Relaxed structures: NaSrAs

In NaSrAs, one As atom in 9 (next to 6 Na and 3 Sr) was replaced by Se or Te. All runs used one cell of 27 atoms, in which the atoms and the lattice relaxed.

Se substituting for As (next to 6 Na and 3 Sr) in NaSrAs (P-62m), 1 in 9, spin-polarized, relaxed in PBEsol (GPAW):
{"group": "R3m", "cell": {"a": 13.547, "c": 13.654}, "sites": [["As", "3a", 0, 0, 0.1639], ["As", "3a", 0, 0, 0.5023], ["As", "18c", 0.0003, 0.3335, 0.3333], ["Na", "9b", 0.08, 0.1601, 0.3326], ["Na", "9b", 0.0812, 0.1624, 0.668], ["Na", "9b", 0.082, 0.164, 0.9995], ["Se", "3a", 0, 0, 0.8337], ["Sr", "9b", 0.191, 0.3819, 0.5002], ["Sr", "9b", 0.1946, 0.3891, 0.1672], ["Sr", "9b", 0.1957, 0.3914, 0.8327]]}

Te substituting for As (next to 6 Na and 3 Sr) in NaSrAs (P-62m), 1 in 9, relaxed in PBEsol (GPAW):
{"group": "R3m", "cell": {"a": 13.583, "c": 13.789}, "sites": [["As", "3a", 0, 0, 0.1651], ["As", "3a", 0, 0, 0.501], ["As", "18c", 0.0005, 0.3336, 0.333], ["Na", "9b", 0.0798, 0.1595, 0.3313], ["Na", "9b", 0.0828, 0.1656, 0.6627], ["Na", "9b", 0.0839, 0.1677, 0.0065], ["Sr", "9b", 0.1883, 0.3765, 0.4989], ["Sr", "9b", 0.1945, 0.389, 0.1675], ["Sr", "9b", 0.1946, 0.3891, 0.8334], ["Te", "3a", 0, 0, 0.8348]]}
